Relaxed structures: BaCu3O4

One point defect at a time was put into BaCu3O4: Cu vacancy (site 1 of 2); Cu vacancy (site 2 of 2). The perfect cell has 32 atoms. Its lattice was held, and the atoms relaxed.

BaCu3O4 (Cmmm), relaxed in LDA (VASP):
{"group": "Cmmm", "cell": {"a": 5.424, "b": 10.855, "c": 3.911}, "sites": [["Ba", "2d", 0, 0, 0.5], ["Cu", "2b", 0, 0.5, 0], ["Cu", "4i", 0, 0.2466, 0], ["O", "8p", 0.2436, 0.3709, 0]]}

A neutral Cu vacancy (site 1 of 2) in BaCu3O4 (Cmmm), 32-atom cell, relaxed in LDA (VASP):
{"group": "Fmmm", "cell": {"a": 7.823, "b": 10.848, "c": 21.71}, "sites": [["Ba", "8d", 0.25, 0, 0.25], ["Ba", "8e", 0.25, 0.25, 0], ["Cu", "4a", 0, 0, 0], ["Cu", "8c", 0, 0.25, 0.25], ["Cu", "8i", 0, 0, 0.127], ["Cu", "8i", 0, 0, 0.3777], ["Cu", "16m", 0, 0.248, 0.1247], ["O", "16m", 0, 0.1218, 0.0654], ["O", "16m", 0, 0.128, 0.3156], ["O", "16m", 0, 0.1281, 0.1859], ["O", "16m", 0, 0.1313, 0.432]]}

A neutral Cu vacancy (site 2 of 2) in BaCu3O4 (Cmmm), 32-atom cell, relaxed in LDA (VASP):
31
Lattice="-5.4241 0 -3.9115 5.4241 0 -3.9115 0 -10.855 -3.9115" pbc="T T T"
O 1.412 -9.46 -7.823
O 4.012 -9.46 -7.823
O -3.944 -9.444 -7.823
O -1.48 -9.444 -7.823
Cu -0.007 -8.229 -7.823
Cu -2.712 -8.075 -7.823
Cu 2.712 -8.09 -7.823
O -1.314 -6.861 -7.823
O 1.297 -6.847 -7.823
Cu -0.073 -5.474 -7.823
O 1.186 -4.145 -7.823
O -1.308 -3.974 -7.823
Cu 0.084 -2.677 -7.823
Ba 2.712 -5.243 -5.965
Ba 0 -0.01 -5.867
Ba -2.712 -5.243 -5.769
Cu 0.007 -8.229 -3.911
O 1.314 -6.861 -3.911
O -1.297 -6.847 -3.911
Cu 0.073 -5.474 -3.911
O -1.186 -4.145 -3.911
O 1.308 -3.974 -3.911
Cu 2.712 -2.759 -3.911
Cu -0.084 -2.677 -3.911
O 1.401 -1.451 -3.911
O 4.023 -1.451 -3.911
O -4.205 -1.244 -3.911
O -1.219 -1.244 -3.911
Cu -2.712 -0.155 -3.911
Cu 2.712 -0.021 -3.911
Ba 0 -0.01 -1.956
